Computed properties of HfTi5In2 (Cmmm)

HfTi5In2 was built from Ti3In (I4/mmm) by replacing 16.7% of the Ti by Hf in an ordered pattern.

Structure relaxed by r2SCAN in a DFT program. Relaxed separately: the hybrid HSE06, PBEsol and the machine-learned potential PET-OMAD-S.

Computing times, on virtual CPUs of a shared AMD EPYC server
Method | k-points | One run
r2SCAN | 7×7×6 | 57 s on 1 CPU
PBEsol | 7×7×6 | 48 s on 1 CPU
r2SCAN+D3(BJ)-ATM | 7×7×6 | 40 s on 1 CPU
HSE06 | 6×6×5 | 58 s on 4 CPUs
PET-OMAD-S | n/a | under 1 s on 1 CPU
One run is the wall time to compute the 8-atom cell from scratch, at fixed geometry with those k-points, plus any analysis of its bands, orbitals and charges, which differs between methods.

HSE06 tends to make a metal's bands too wide and its moments too large, so a GGA is often nearer to measurement. The density of states is a broadened average over interpolated bands, and can be 20% or more from the value at the Fermi level itself. A review of the runs doubts the density of states, as the average over energy may be far from the value at the Fermi level itself, and can even change the other way.

The crystal is orthorhombic, Cmmm (No. 65), with a = 5.815 Å, b = 8.850 Å, c = 5.814 Å. Its sites are Hf 2a (0, 0, 0); Ti 2c (0, 1/2, 1/2), 8m (1/4, 1/4, 0.253); In 2b (0, 1/2, 0), 2d (0, 0, 1/2).

At 0 K, r2SCAN finds no imaginary vibration at the zone centre. Its r2SCAN energy of mixing from Ti3In and Hf3In in the I4/mmm structure is +27 meV/atom.

Formation energy (eV/atom): r2SCAN gives −0.161, HSE06 gives −0.120, PBEsol gives −0.145, PET-OMAD-S gives −0.148
Volume per atom (Å³): r2SCAN gives 18.70, HSE06 gives 18.68, PBEsol gives 18.14, PET-OMAD-S gives 18.12
Bulk modulus (GPa): PBEsol gives 115, PET-OMAD-S gives 106
Density of states within 0.4 eV of E_F (states/eV per atom): r2SCAN gives 0.99, HSE06 gives 0.65, PBEsol gives 1.11
Shear modulus (GPa): PBEsol gives 64, PET-OMAD-S gives 51
Debye temperature from elasticity (K): PBEsol gives 370, PET-OMAD-S gives 333

It has no band gap in r2SCAN, and the states at the Fermi level are mainly Ti d. It has none in HSE06 either.